Relaxed structures: Sn

In pure Sn, every Sn atom was replaced by Al or Si. Each began in the structure of Sn, and the atoms and the lattice relaxed within its symmetry.

Al (I41/amd), unstable to distortion according to a learned potential, relaxed in r2SCAN (VASP):
{"group": "I4_1/amd", "origin": 2, "cell": {"a": 5.248, "c": 2.718}, "sites": [["Al", "4a", 0, 0.25, 0.875]]}
